Relaxed structures: HfTiN

Biaxial strain was applied to HfTiN in the (010) plane. Positive strain is tensile. Indices refer to the conventional cell of the ordered crystal (Cmmm). The atoms and the rest of the lattice relaxed, so that the only stress is the imposed one.

HfTiN (Cmmm), -1% biaxial strain in the (010) plane, relaxed in PBE (VASP):
{"group": "Cmmm", "cell": {"a": 6.966, "b": 7.585, "c": 3.12}, "sites": [["Hf", "4i", 0, 0.2912, 0], ["N", "2a", 0, 0, 0], ["N", "2c", 0, 0.5, 0.5], ["Ti", "4h", 0.1991, 0, 0.5]]}

HfTiN (Cmmm), -2% biaxial strain in the (010) plane, relaxed in PBE (VASP):
{"group": "Cmmm", "cell": {"a": 6.896, "b": 7.629, "c": 3.089}, "sites": [["Hf", "4i", 0, 0.2906, 0], ["N", "2a", 0, 0, 0], ["N", "2c", 0, 0.5, 0.5], ["Ti", "4h", 0.1993, 0, 0.5]]}

HfTiN (Cmmm), -3% biaxial strain in the (010) plane, relaxed in PBE (VASP):
{"group": "Cmmm", "cell": {"a": 6.825, "b": 7.678, "c": 3.057}, "sites": [["Hf", "4i", 0, 0.2899, 0], ["N", "2a", 0, 0, 0], ["N", "2c", 0, 0.5, 0.5], ["Ti", "4h", 0.1995, 0, 0.5]]}

HfTiN (Cmmm), -3% biaxial strain in the (010) plane, other dimensions held, relaxed in PBE (VASP):
{"group": "Cmmm", "cell": {"a": 6.825, "b": 7.544, "c": 3.057}, "sites": [["Hf", "4i", 0, 0.2902, 0], ["N", "2a", 0, 0, 0], ["N", "2c", 0, 0.5, 0.5], ["Ti", "4h", 0.1999, 0, 0.5]]}
